Crystal record: Cd4S2SeTe (P3m1)

This crystal was built from Zn4S2SeTe (P3m1; itself made from ZnS by substitution) by replacing Zn by Cd.

The geometry is from PBEsol (VASP, 450 eV cutoff) under symmetry constraints. Single-point runs followed with the hybrid HSE06 (VASP) and SCAN (GPAW). Values from the machine-learned potential MACE-MPA-0 follow a separate relaxation.

Computing times, on virtual CPUs of a shared server
Method | k-points | One run
PBEsol (VASP) | 6×6×2 | not given
SCAN (GPAW) | 6×6×2 | 2.6 min on 2 CPUs
HSE06 (VASP) | 4×4×1 | not given
MACE-MPA-0 | n/a | under 1 s on 1 CPU
One run is the wall time to compute the 8-atom cell from scratch, at fixed geometry with those k-points, plus any analysis of its bands, orbitals and charges, which differs between methods.

Spin-orbit coupling is left out of the properties listed below, though the crystal holds Te. The formation energy's elemental references include the S8 molecule.

data_Cd4S2SeTe
_symmetry_space_group_name_H-M 'P3m1'
_symmetry_Int_Tables_number 156
_cell_length_a 4.279
_cell_length_b 4.279
_cell_length_c 14.059
_cell_angle_alpha 90
_cell_angle_beta 90
_cell_angle_gamma 120
loop_
_atom_site_label
_atom_site_fract_x
_atom_site_fract_y
_atom_site_fract_z
S1 0.3333 0.6667 0.681
S2 0.3333 0.6667 0.1972
Cd1 0 0 0.733
Cd2 0.6667 0.3333 0.249
Cd3 0.3333 0.6667 0.501
Cd4 0.3333 0.6667 0.0187
Se1 0.6667 0.3333 0.4369
Te1 0 0 0.9332

Band gap (eV): PBEsol gives 0.00, HSE06 gives 0.79, SCAN gives 0.21
Formation energy (eV/atom): PBEsol gives −0.511, MACE-MPA-0 gives −0.573
Volume per atom (Å³): PBEsol gives 27.86, MACE-MPA-0 gives 29.78
Bulk modulus (GPa): MACE-MPA-0 gives 42
Highest TO phonon at Γ (cm⁻¹): PBEsol gives 285, MACE-MPA-0 gives 258

It has no band gap in PBEsol.

At 0 K, PBEsol finds no imaginary vibration at the zone centre.